Relaxed structures: Hf5ZrAlAs2

In Hf5ZrAlAs2, every Hf atom was replaced by Sc or Ti. Each began in the structure of Hf5ZrAlAs2, and the atoms and the lattice relaxed within its symmetry.

ZrSc5AlAs2 (Amm2), relaxed in PBEsol:
{"group": "Amm2", "cell": {"a": 3.915, "b": 12.878, "c": 7.214}, "sites": [["Al", "2a", 0, 0, 0.9985], ["As", "4e", 0.5, 0.1714, 0.5018], ["Sc", "2a", 0, 0, 0.4125], ["Sc", "4d", 0, 0.2015, 0.795], ["Sc", "4e", 0.5, 0.1296, 0.1311], ["Zr", "2b", 0.5, 0, 0.7332]]}

ZrSc5AlAs2 (Amm2), relaxed in HSE06:
{"group": "Amm2", "cell": {"a": 3.993, "b": 12.975, "c": 7.24}, "sites": [["Al", "2a", 0, 0, 0.9952], ["As", "4e", 0.5, 0.1724, 0.5029], ["Sc", "2a", 0, 0, 0.4052], ["Sc", "4d", 0, 0.1991, 0.7984], ["Sc", "4e", 0.5, 0.1288, 0.1326], ["Zr", "2b", 0.5, 0, 0.7319]]}

ZrTi5AlAs2 (Amm2), relaxed in PBEsol:
{"group": "Amm2", "cell": {"a": 3.586, "b": 11.959, "c": 7.003}, "sites": [["Al", "2a", 0, 0, 0.0174], ["As", "4e", 0.5, 0.1698, 0.4932], ["Ti", "2a", 0, 0, 0.406], ["Ti", "4d", 0, 0.2069, 0.7922], ["Ti", "4e", 0.5, 0.1308, 0.1315], ["Zr", "2b", 0.5, 0, 0.7429]]}

ZrTi5AlAs2 (Amm2), relaxed in HSE06:
{"group": "Amm2", "cell": {"a": 3.672, "b": 11.933, "c": 6.964}, "sites": [["Al", "2a", 0, 0, 0.0145], ["As", "4e", 0.5, 0.1714, 0.4943], ["Ti", "2a", 0, 0, 0.4037], ["Ti", "4d", 0, 0.2069, 0.794], ["Ti", "4e", 0.5, 0.1271, 0.1305], ["Zr", "2b", 0.5, 0, 0.744]]}

ZrTi5AlAs2 (Amm2), held on the lattice of Hf5ZrAlAs2, relaxed in r2SCAN:
{"group": "Amm2", "cell": {"a": 3.848, "b": 12.622, "c": 7.273}, "sites": [["Al", "2a", 0, 0, 0.0129], ["As", "4e", 0.5, 0.1719, 0.4948], ["Ti", "2a", 0, 0, 0.4008], ["Ti", "4d", 0, 0.2057, 0.7981], ["Ti", "4e", 0.5, 0.1264, 0.1291], ["Zr", "2b", 0.5, 0, 0.7424]]}

ZrTi5AlAs2 (Amm2), held on the lattice of Hf5ZrAlAs2, relaxed in PBEsol:
{"group": "Amm2", "cell": {"a": 3.795, "b": 12.56, "c": 7.237}, "sites": [["Al", "2a", 0, 0, 0.014], ["As", "4e", 0.5, 0.1715, 0.4947], ["Ti", "2a", 0, 0, 0.4042], ["Ti", "4d", 0, 0.2066, 0.7953], ["Ti", "4e", 0.5, 0.1282, 0.1304], ["Zr", "2b", 0.5, 0, 0.7411]]}

ZrTi5AlAs2 (Amm2), held on the lattice of Hf5ZrAlAs2, relaxed in HSE06:
{"group": "Amm2", "cell": {"a": 3.863, "b": 12.611, "c": 7.265}, "sites": [["Al", "2a", 0, 0, 0.0117], ["As", "4e", 0.5, 0.1724, 0.4958], ["Ti", "2a", 0, 0, 0.3975], ["Ti", "4d", 0, 0.2053, 0.7997], ["Ti", "4e", 0.5, 0.1249, 0.1282], ["Zr", "2b", 0.5, 0, 0.7435]]}
